Computed properties of H2Sn2SOI2 (Cm)

This crystal was modelled from HPbOI (C2/m) by replacing 50% of the O by S in an ordered pattern, then replacing Pb by Sn.

The geometry is from r2SCAN+rVV10 (our DFT code, 500 eV cutoff) under symmetry constraints. Single-point runs followed with the hybrid HSE06 (our DFT code). Values from rVV10 (our DFT code) follow a separate relaxation.

Computing times, on virtual CPUs of a shared AMD EPYC server
Method | k-points | One run
r2SCAN+rVV10 (our DFT code) | 6×6×4 | 96 s on 1 CPU
rVV10 (our DFT code) | 6×6×4 | 50 s on 1 CPU
r2SCAN (our DFT code) | 6×6×4 | 42 s on 1 CPU
HSE06 (our DFT code) | 4×4×2 | 58 s on 1 CPU
DSH (VASP) | 4×4×2 | not given
One run is the wall time to compute the 8-atom cell from scratch, at fixed geometry with those k-points, plus any analysis of its bands, orbitals and charges, which differs between methods. One run of DSH (VASP) leaves out the run for its permittivity.

Spin-orbit coupling is left out of the properties listed below, though the crystal holds I. The formation energy's elemental references include the I2 molecule and the S8 molecule.

The crystal is monoclinic (Cm). Its primitive cell in POSCAR format:
H2Sn2SOI2
1.0
7.144 -2.0775 -0.2804
7.144 2.0775 -0.2804
-4.8186 0 6.7169
H S O I Sn
2 1 1 2 2
Direct
0.1869 0.1869 0.7274
0.8683 0.8683 0.429
0.1782 0.1782 0.5549
0.7937 0.7937 0.4088
0.3879 0.3879 0.1741
0.5584 0.5584 0.8085
0.194 0.194 0.1857
0.8325 0.8325 0.7115

At 0 K, r2SCAN+rVV10 finds it unstable, with imaginary vibration at the zone centre (down to 68i cm⁻¹).

Band gap (eV): r2SCAN+rVV10 gives 1.97, HSE06 gives 2.37, rVV10 gives 1.49
Formation energy (eV/atom): r2SCAN+rVV10 gives −0.734, rVV10 gives −0.781
Volume per atom (Å³): r2SCAN+rVV10 gives 24.22, rVV10 gives 24.77
Harmonic-mean electron mass (m_e): r2SCAN+rVV10 gives 0.424, rVV10 gives 0.350
Harmonic-mean hole mass (m_e): r2SCAN+rVV10 gives 0.96

In r2SCAN+rVV10 the gap is indirect; the valence edge is mainly I p, S p and Sn s; the conduction edge is mainly Sn p.